Crystal record: P2TaOsO8 (I-4)

This crystal was modelled from Sb2TaReO8 (I-4; itself made from WBiO4 by substitution) by replacing Re by Os, then replacing Sb by P.

VASP relaxed the cell in PBE, with PBE PAW potentials (O, P, Ta_pv, Os), a 520 eV cutoff, Gaussian smearing of 0.1 eV. A copy was also relaxed with the machine-learned potential SevenNet-0.

Computing times, on virtual CPUs of a shared server
Method | k-points | One run
PBE (VASP) | 8×8×8 | 4.5 min on 8 CPUs
SevenNet-0 | n/a | under 1 s on 1 CPU
One run is the wall time to compute the 12-atom cell from scratch, at fixed geometry with those k-points, plus any analysis of its bands, orbitals and charges, which differs between methods.

An atom moved by 1.0 Å as the cell relaxed, so its bonds may not be those that it was built with. Spin-orbit coupling is left out of the properties listed below, though the crystal holds Os. The formation energy's elemental references include orthorhombic P. The spins were started parallel, and another order may lie lower.

data_P2TaOsO8
_symmetry_space_group_name_H-M 'I-4'
_symmetry_Int_Tables_number 82
_cell_length_a 4.789
_cell_length_b 4.789
_cell_length_c 10.653
_cell_angle_alpha 90
_cell_angle_beta 90
_cell_angle_gamma 90
loop_
_atom_site_label
_atom_site_fract_x
_atom_site_fract_y
_atom_site_fract_z
O1 0.2509 0.3579 0.0709
O2 0.3845 0.2477 0.3318
P1 0.5 0 0.25
P2 0 0 0.5
Ta1 0 0 0
Os1 0 0.5 0.25

Band gap (eV): PBE gives 0.25
Formation energy (eV/atom): PBE gives −1.439, SevenNet-0 gives −1.639
Spin moment per atom (μB): PBE gives 0.25
Volume per atom (Å³): PBE gives 10.18, SevenNet-0 gives 9.31

The PBE gap is so narrow that the bands may be crossed or inverted.

At 0 K, SevenNet-0 finds it unstable, with imaginary vibration at the zone centre (down to 59i cm⁻¹).